Computed properties of Ba3SrPb4 (Cm)

This crystal was derived from BaPb (Cmcm) by replacing 25% of the Ba by Sr in an ordered pattern.

Method
Structure relaxed by PBE in the program Quantum ESPRESSO. Also run on that structure: r2SCAN (VASP). Relaxed separately: the machine-learned potential PET-OMat-S.

Computing times, on virtual CPUs of a shared server
Method | k-points | One run
PBE (Quantum ESPRESSO) | 6×5×5 | 2.9 min on 8 CPUs
r2SCAN (VASP) | 6×5×5 | not given
PET-OMat-S | n/a | under 1 s on 1 CPU
One run is the wall time to compute the 8-atom cell from scratch, at fixed geometry with those k-points, plus any analysis of its bands, orbitals and charges, which differs between methods.

The density of states is a broadened average over interpolated bands, and can be 20% or more from the value at the Fermi level itself.

Structure
The crystal is monoclinic (Cm). Its primitive cell in JSON:
{"lattice_angstrom": [[2.6555, -6.4317, 0.0], [5.3129, 0.0008, 4.8273], [-5.3129, -0.0008, 4.8273]], "species": ["Sr", "Ba", "Ba", "Ba", "Pb", "Pb", "Pb", "Pb"], "fractional": [[0.7442, 0.1889, 0.0611], [0.7268, 0.6933, 0.5567], [0.2705, 0.8063, 0.9415], [0.2705, 0.3085, 0.4437], [0.1613, 0.3327, 0.9173], [0.151, 0.8392, 0.4108], [0.8379, 0.6644, 0.0834], [0.8379, 0.1666, 0.5856]]}

Properties
Method | Formation energy (eV/atom) | Volume per atom (Å³) | Bulk modulus (GPa) | Density of states within 0.4 eV of E_F (states/eV per atom)
PBE | −0.586 | 41.24 | n/a | 0.50
PET-OMat-S | −0.577 | 41.68 | 24 | n/a
r2SCAN | n/a | n/a | n/a | 0.41

It has no band gap in PBE, and the states at the Fermi level are mainly Ba d and Pb p.

Stability
At 0 K, PET-OMat-S finds no imaginary vibration in a supercell of 64 atoms. Its PBE energy of mixing from BaPb and SrPb in the Cmcm structure is +5 meV/atom.